Crystal record: Fe7CoMnNi5 (P4mm)

This crystal was built from Fe7CoPdNi5 (P4mm; itself made from NiFe by substitution) by replacing Pd by Mn.

How was it computed?
We optimised the atoms and lattice with plane-wave PBEsol in VASP, keeping the symmetry. For comparison we relaxed it with the machine-learned potential PET-OMat-S.

Computing times, on virtual CPUs of a shared Intel Xeon server
Method | k-points | One run
PBEsol (VASP) | 12×12×1 | 3.1 min on 16 CPUs
PET-OMat-S | n/a | under 1 s on 1 CPU
One run is the wall time to compute the 14-atom cell from scratch, at fixed geometry with those k-points, plus any analysis of its bands, orbitals and charges, which differs between methods.

The formation energy's elemental references include antiferromagnetic fcc Mn. The spins were started parallel, and another order may lie lower.

Where are the atoms?
The crystal is tetragonal (P4mm). Its primitive cell in fractional coordinates:
a, b, c = 2.458, 2.458, 24.665 Å; α, β, γ = 90°, 90°, 90°
Fe 0 0 0.9997
Fe 0 0 0.1406
Fe 0 0 0.2845
Fe 0 0 0.4283
Fe 0 0 0.5721
Fe 0 0 0.7158
Fe 0 0 0.8594
Co 0.5 0.5 0.0692
Ni 0.5 0.5 0.2125
Ni 0.5 0.5 0.3563
Ni 0.5 0.5 0.5002
Ni 0.5 0.5 0.644
Ni 0.5 0.5 0.7879
Mn 0.5 0.5 0.9297

What does the calculation predict?
Property | Method and value
Formation energy (eV/atom) | PET-OMat-S gives −0.026
Volume per atom (Å³) | PET-OMat-S gives 11.15
Bulk modulus (GPa) | PET-OMat-S gives 141

LAK in the program VASP has no result, as it failed a test of convergence.

What is known of its stability?
At 0 K, PET-OMat-S finds no imaginary vibration at the zone centre.